Zr8Rh2CuAg (Pmmm)

This crystal was derived from Hf4RhCu (Cmmm) by replacing Hf by Zr, then making a 1 + 1 superlattice of Cu and Ag (100) planes ({110} on the underlying tetragonal axes).

How was it computed?
We optimised the atoms and lattice with plane-wave r2SCAN in VASP, keeping the symmetry. We then ran AM05 (VASP) on the result. For comparison we relaxed it with PBEsol (GPAW) and the machine-learned potential PET-OMAD-S.

Computing times, on virtual CPUs of a shared Intel Xeon server
Method | k-points | One run
r2SCAN (VASP) | 7×7×3 | not given
r2SCAN (GPAW) | 7×7×3 | 8.5 min on 8 CPUs
PBEsol (GPAW) | 7×7×3 | 2.3 min on 8 CPUs
AM05 (VASP) | 7×7×3 | not given
mBEEF (VASP) | 7×7×3 | not given
PET-OMAD-S | n/a | under 1 s on 1 CPU
One run is the wall time to compute the 12-atom cell from scratch, at fixed geometry with those k-points, plus any analysis of its bands, orbitals and charges, which differs between methods.

The density of states is a broadened average over interpolated bands, and can be 20% or more from the value at the Fermi level itself. The k-mesh alone can make changes of about 3% in the density of states, so its trend here is hardly resolved.

What does the calculation predict?
Formation energy (eV/atom): r2SCAN gives −0.355, PBEsol gives −0.347, PET-OMAD-S gives −0.330
Volume per atom (Å³): r2SCAN gives 19.74, PBEsol gives 19.12, PET-OMAD-S gives 19.12
Bulk modulus (GPa): PET-OMAD-S gives 122
Density of states within 0.4 eV of E_F (states/eV per atom): r2SCAN gives 0.61, PBEsol gives 0.66, AM05 gives 0.69

It has no band gap in r2SCAN.

What is known of its stability?
At 0 K, PET-OMAD-S finds no imaginary vibration in a supercell of 48 atoms.

Where are the atoms?
{"space_group": "Pmmm (No. 47)", "abc_angstrom": [4.661, 4.671, 10.881], "angles": [90, 90, 90], "sites": [["Ag", "1g", 0, 0.5, 0.5], ["Cu", "1f", 0.5, 0.5, 0], ["Rh", "1a", 0, 0, 0], ["Rh", "1d", 0.5, 0, 0.5], ["Zr", "2q", 0, 0, 0.3404], ["Zr", "2s", 0.5, 0, 0.1513], ["Zr", "2r", 0, 0.5, 0.1512], ["Zr", "2t", 0.5, 0.5, 0.3401]]}